Relaxed structures: ScAg2GaS4

In ScAg2GaS4, every Sc atom was replaced by Y, La, Lu or Bi. Each began in the structure of ScAg2GaS4, and the atoms and the lattice relaxed within its symmetry.

ScAg2GaS4 (I-4), relaxed in HSE06 (our DFT code):
{"group": "I-4", "cell": {"a": 5.767, "c": 11.126}, "sites": [["Ag", "2a", 0, 0, 0], ["Ag", "2d", 0, 0.5, 0.75], ["Ga", "2c", 0, 0.5, 0.25], ["S", "8g", 0.219, 0.2636, 0.3696], ["Sc", "2b", 0, 0, 0.5]]}

ScAg2GaS4 (I-4), relaxed in r2SCAN+D3(BJ)-ATM (our DFT code):
{"group": "I-4", "cell": {"a": 5.71, "c": 11.079}, "sites": [["Ag", "2a", 0, 0, 0], ["Ag", "2d", 0, 0.5, 0.75], ["Ga", "2c", 0, 0.5, 0.25], ["S", "8g", 0.2222, 0.2641, 0.3693], ["Sc", "2b", 0, 0, 0.5]]}

ScAg2GaS4 (I-4), relaxed in MS-B86bl (VASP):
{"group": "I-4", "cell": {"a": 5.758, "c": 11.279}, "sites": [["Ag", "2a", 0, 0, 0], ["Ag", "2d", 0, 0.5, 0.75], ["Ga", "2c", 0, 0.5, 0.25], ["S", "8g", 0.2231, 0.265, 0.369], ["Sc", "2b", 0, 0, 0.5]]}

ScAg2GaS4 (I-4), relaxed in HSE12s (our DFT code):
{"group": "I-4", "cell": {"a": 5.783, "c": 11.086}, "sites": [["Ag", "2a", 0, 0, 0], ["Ag", "2d", 0, 0.5, 0.75], ["Ga", "2c", 0, 0.5, 0.25], ["S", "8g", 0.2173, 0.2639, 0.3696], ["Sc", "2b", 0, 0, 0.5]]}

YAg2GaS4 (I-4), relaxed in PBEsol (our DFT code):
{"group": "I-4", "cell": {"a": 5.653, "c": 11.619}, "sites": [["Ag", "2a", 0, 0, 0], ["Ag", "2d", 0, 0.5, 0.75], ["Ga", "2c", 0, 0.5, 0.25], ["S", "8g", 0.2246, 0.7393, 0.1357], ["Y", "2b", 0, 0, 0.5]]}

YAg2GaS4 (I-4), relaxed in r2SCAN (our DFT code):
{"group": "I-4", "cell": {"a": 5.765, "c": 11.594}, "sites": [["Ag", "2a", 0, 0, 0], ["Ag", "2d", 0, 0.5, 0.75], ["Ga", "2c", 0, 0.5, 0.25], ["S", "8g", 0.2235, 0.7328, 0.1359], ["Y", "2b", 0, 0, 0.5]]}

YAg2GaS4 (I-4), relaxed in r2SCAN+D3(BJ)-ATM (our DFT code):
{"group": "I-4", "cell": {"a": 5.734, "c": 11.575}, "sites": [["Ag", "2a", 0, 0, 0], ["Ag", "2d", 0, 0.5, 0.75], ["Ga", "2c", 0, 0.5, 0.25], ["S", "8g", 0.2235, 0.7337, 0.136], ["Y", "2b", 0, 0, 0.5]]}

YAg2GaS4 (I-4), relaxed in MS-B86bl (VASP):
{"group": "I-4", "cell": {"a": 5.806, "c": 11.638}, "sites": [["Ag", "2a", 0, 0, 0], ["Ag", "2d", 0, 0.5, 0.75], ["Ga", "2c", 0, 0.5, 0.25], ["S", "8g", 0.2238, 0.7332, 0.1356], ["Y", "2b", 0, 0, 0.5]]}

YAg2GaS4 (I-4), relaxed in HSE12s (our DFT code):
{"group": "I-4", "cell": {"a": 5.818, "c": 11.54}, "sites": [["Ag", "2a", 0, 0, 0], ["Ag", "2d", 0, 0.5, 0.75], ["Ga", "2c", 0, 0.5, 0.25], ["S", "8g", 0.2239, 0.7285, 0.1356], ["Y", "2b", 0, 0, 0.5]]}

LaAg2GaS4 (I-4), relaxed in PBEsol (our DFT code):
{"group": "I-4", "cell": {"a": 5.676, "c": 12.0}, "sites": [["Ag", "2a", 0, 0, 0], ["Ag", "2d", 0, 0.5, 0.75], ["Ga", "2c", 0, 0.5, 0.25], ["La", "2b", 0, 0, 0.5], ["S", "8g", 0.2127, 0.7505, 0.1403]]}

LaAg2GaS4 (I-4), relaxed in r2SCAN (our DFT code):
{"group": "I-4", "cell": {"a": 5.785, "c": 12.013}, "sites": [["Ag", "2a", 0, 0, 0], ["Ag", "2d", 0, 0.5, 0.75], ["Ga", "2c", 0, 0.5, 0.25], ["La", "2b", 0, 0, 0.5], ["S", "8g", 0.2113, 0.7443, 0.1407]]}

LaAg2GaS4 (I-4), relaxed in r2SCAN+D3(BJ)-ATM (our DFT code):
{"group": "I-4", "cell": {"a": 5.749, "c": 12.004}, "sites": [["Ag", "2a", 0, 0, 0], ["Ag", "2d", 0, 0.5, 0.75], ["Ga", "2c", 0, 0.5, 0.25], ["La", "2b", 0, 0, 0.5], ["S", "8g", 0.2112, 0.7453, 0.1407]]}

LaAg2GaS4 (I-4), relaxed in MS-B86bl (VASP):
{"group": "I-4", "cell": {"a": 5.824, "c": 12.062}, "sites": [["Ag", "2a", 0, 0, 0], ["Ag", "2d", 0, 0.5, 0.75], ["Ga", "2c", 0, 0.5, 0.25], ["La", "2b", 0, 0, 0.5], ["S", "8g", 0.2124, 0.7438, 0.1401]]}

LaAg2GaS4 (I-4), relaxed in HSE12s (our DFT code):
{"group": "I-4", "cell": {"a": 5.852, "c": 11.922}, "sites": [["Ag", "2a", 0, 0, 0], ["Ag", "2d", 0, 0.5, 0.75], ["Ga", "2c", 0, 0.5, 0.25], ["La", "2b", 0, 0, 0.5], ["S", "8g", 0.2119, 0.7395, 0.1402]]}

LuAg2GaS4 (I-4), relaxed in PBEsol (our DFT code):
{"group": "I-4", "cell": {"a": 5.656, "c": 11.409}, "sites": [["Ag", "2a", 0, 0, 0], ["Ag", "2d", 0, 0.5, 0.75], ["Ga", "2c", 0, 0.5, 0.25], ["Lu", "2b", 0, 0, 0.5], ["S", "8g", 0.2293, 0.7347, 0.1336]]}

LuAg2GaS4 (I-4), relaxed in r2SCAN (our DFT code):
{"group": "I-4", "cell": {"a": 5.766, "c": 11.369}, "sites": [["Ag", "2a", 0, 0, 0], ["Ag", "2d", 0, 0.5, 0.75], ["Ga", "2c", 0, 0.5, 0.25], ["Lu", "2b", 0, 0, 0.5], ["S", "8g", 0.2279, 0.2715, 0.3663]]}

LuAg2GaS4 (I-4), relaxed in r2SCAN+D3(BJ)-ATM (our DFT code):
{"group": "I-4", "cell": {"a": 5.737, "c": 11.344}, "sites": [["Ag", "2a", 0, 0, 0], ["Ag", "2d", 0, 0.5, 0.75], ["Ga", "2c", 0, 0.5, 0.25], ["Lu", "2b", 0, 0, 0.5], ["S", "8g", 0.2285, 0.7288, 0.1338]]}

LuAg2GaS4 (I-4), relaxed in MS-B86bl (VASP):
{"group": "I-4", "cell": {"a": 5.806, "c": 11.431}, "sites": [["Ag", "2a", 0, 0, 0], ["Ag", "2d", 0, 0.5, 0.75], ["Ga", "2c", 0, 0.5, 0.25], ["Lu", "2b", 0, 0, 0.5], ["S", "8g", 0.2284, 0.7286, 0.1336]]}

LuAg2GaS4 (I-4), relaxed in HSE12s (our DFT code):
{"group": "I-4", "cell": {"a": 5.817, "c": 11.379}, "sites": [["Ag", "2a", 0, 0, 0], ["Ag", "2d", 0, 0.5, 0.75], ["Ga", "2c", 0, 0.5, 0.25], ["Lu", "2b", 0, 0, 0.5], ["S", "8g", 0.2251, 0.2725, 0.366]]}

BiAg2GaS4 (I-4), relaxed in HSE06 (our DFT code):
{"group": "I-4", "cell": {"a": 5.883, "c": 11.567}, "sites": [["Ag", "2a", 0, 0, 0], ["Ag", "2d", 0, 0.5, 0.75], ["Bi", "2b", 0, 0, 0.5], ["Ga", "2c", 0, 0.5, 0.25], ["S", "8g", 0.2177, 0.7381, 0.1386]]}

BiAg2GaS4 (I-4), relaxed in LDA (GPAW):
{"group": "I-4", "cell": {"a": 5.689, "c": 11.49}, "sites": [["Ag", "2a", 0, 0, 0], ["Ag", "2d", 0, 0.5, 0.75], ["Bi", "2b", 0, 0, 0.5], ["Ga", "2c", 0, 0.5, 0.25], ["S", "8g", 0.2183, 0.7527, 0.1389]]}

BiAg2GaS4 (I-4), relaxed in r2SCAN+D3(BJ)-ATM (our DFT code):
{"group": "I-4", "cell": {"a": 5.822, "c": 11.523}, "sites": [["Ag", "2a", 0, 0, 0], ["Ag", "2d", 0, 0.5, 0.75], ["Bi", "2b", 0, 0, 0.5], ["Ga", "2c", 0, 0.5, 0.25], ["S", "8g", 0.2164, 0.7426, 0.1394]]}

BiAg2GaS4 (I-4), relaxed in MS-B86bl (VASP):
{"group": "I-4", "cell": {"a": 5.899, "c": 11.595}, "sites": [["Ag", "2a", 0, 0, 0], ["Ag", "2d", 0, 0.5, 0.75], ["Bi", "2b", 0, 0, 0.5], ["Ga", "2c", 0, 0.5, 0.25], ["S", "8g", 0.2172, 0.7417, 0.1389]]}

BiAg2GaS4 (I-4), relaxed in HSE12s (our DFT code):
{"group": "I-4", "cell": {"a": 5.894, "c": 11.537}, "sites": [["Ag", "2a", 0, 0, 0], ["Ag", "2d", 0, 0.5, 0.75], ["Bi", "2b", 0, 0, 0.5], ["Ga", "2c", 0, 0.5, 0.25], ["S", "8g", 0.2176, 0.7362, 0.1386]]}

YAg2GaS4 (I-4), held on the lattice of ScAg2GaS4, relaxed in HSE06 (our DFT code):
{"group": "I-4", "cell": {"a": 5.767, "c": 11.127}, "sites": [["Ag", "2a", 0, 0, 0], ["Ag", "2d", 0, 0.5, 0.75], ["Ga", "2c", 0, 0.5, 0.25], ["S", "8g", 0.2237, 0.7341, 0.1357], ["Y", "2b", 0, 0, 0.5]]}

YAg2GaS4 (I-4), held on the lattice of ScAg2GaS4, relaxed in PBEsol (our DFT code):
{"group": "I-4", "cell": {"a": 5.624, "c": 11.167}, "sites": [["Ag", "2a", 0, 0, 0], ["Ag", "2d", 0, 0.5, 0.75], ["Ga", "2c", 0, 0.5, 0.25], ["S", "8g", 0.2242, 0.7419, 0.1359], ["Y", "2b", 0, 0, 0.5]]}

YAg2GaS4 (I-4), held on the lattice of ScAg2GaS4, relaxed in r2SCAN (our DFT code):
{"group": "I-4", "cell": {"a": 5.737, "c": 11.112}, "sites": [["Ag", "2a", 0, 0, 0], ["Ag", "2d", 0, 0.5, 0.75], ["Ga", "2c", 0, 0.5, 0.25], ["S", "8g", 0.2231, 0.7362, 0.1361], ["Y", "2b", 0, 0, 0.5]]}

YAg2GaS4 (I-4), held on the lattice of ScAg2GaS4, relaxed in r2SCAN+D3(BJ)-ATM (our DFT code):
{"group": "I-4", "cell": {"a": 5.71, "c": 11.078}, "sites": [["Ag", "2a", 0, 0, 0], ["Ag", "2d", 0, 0.5, 0.75], ["Ga", "2c", 0, 0.5, 0.25], ["S", "8g", 0.2231, 0.7371, 0.1362], ["Y", "2b", 0, 0, 0.5]]}

YAg2GaS4 (I-4), held on the lattice of ScAg2GaS4, relaxed in MS-B86bl (VASP):
{"group": "I-4", "cell": {"a": 5.757, "c": 11.279}, "sites": [["Ag", "2a", 0, 0, 0], ["Ag", "2d", 0, 0.5, 0.75], ["Ga", "2c", 0, 0.5, 0.25], ["S", "8g", 0.2232, 0.7365, 0.1359], ["Y", "2b", 0, 0, 0.5]]}

YAg2GaS4 (I-4), held on the lattice of ScAg2GaS4, relaxed in HSE12s (our DFT code):
{"group": "I-4", "cell": {"a": 5.783, "c": 11.085}, "sites": [["Ag", "2a", 0, 0, 0], ["Ag", "2d", 0, 0.5, 0.75], ["Ga", "2c", 0, 0.5, 0.25], ["S", "8g", 0.2235, 0.7326, 0.1358], ["Y", "2b", 0, 0, 0.5]]}
